Relaxed structures: Mg2ZrO4

One point defect at a time was put into Mg2ZrO4: O vacancy (next to 2 Mg and 2 Zr); Zr vacancy. The perfect cell has 28 atoms. Its lattice was held, and the atoms relaxed.

A neutral O vacancy (next to 2 Mg and 2 Zr) in Mg2ZrO4 (Imma), 28-atom cell, relaxed in PBEsol (VASP):
27
Lattice="0 6.0475 0 6.3062 0 0 0 0 -8.6522" pbc="T T T"
O 1.577 1.607 -8.625
Zr 3.156 3.012 -8.645
Zr 6.303 3.012 -8.645
O 1.577 4.413 -8.627
Mg 4.73 6.035 -7.463
O 0.115 3.014 -6.589
O 3.038 3.014 -6.589
Mg 1.577 1.514 -6.504
Mg 1.577 4.522 -6.483
O 0.125 6.037 -6.389
O 3.028 6.037 -6.389
Mg 4.73 3.135 -5.436
O 1.577 1.44 -4.362
O 1.577 4.67 -4.356
Zr 0.012 0.036 -4.339
Zr 3.141 0.036 -4.339
O 4.73 1.392 -4.307
Mg 1.577 3.057 -3.154
O 3.267 6.024 -2.284
O 6.192 6.024 -2.284
Mg 4.73 1.497 -2.161
Mg 4.73 4.518 -2.165
O 3.267 3.006 -2.063
O 6.192 3.006 -2.063
Mg 1.577 6.034 -1.169
O 4.73 1.604 -0.032
O 4.73 4.417 -0.03

A neutral Zr vacancy in Mg2ZrO4 (Imma), 28-atom cell, spin-polarized, relaxed in PBEsol (VASP):
{"group": "P2/m", "cell": {"a": 6.306, "b": 6.048, "c": 8.652, "beta": 90.0}, "sites": [["Mg", "2m", 0.2647, 0, 0.1298], ["Mg", "2n", 0.2469, 0.5, 0.3634], ["Mg", "4o", 0.2414, 0.25, 0.7405], ["O", "2m", 0.0213, 0, 0.7679], ["O", "2m", 0.4762, 0, 0.7415], ["O", "2n", 0.0169, 0.5, 0.7622], ["O", "2n", 0.481, 0.5, 0.7625], ["O", "4o", 0.2507, 0.269, 0.9948], ["O", "4o", 0.2729, 0.2492, 0.5066], ["Zr", "1b", 0, 0.5, 0], ["Zr", "1e", 0.5, 0.5, 0], ["Zr", "1g", 0.5, 0, 0.5]]}
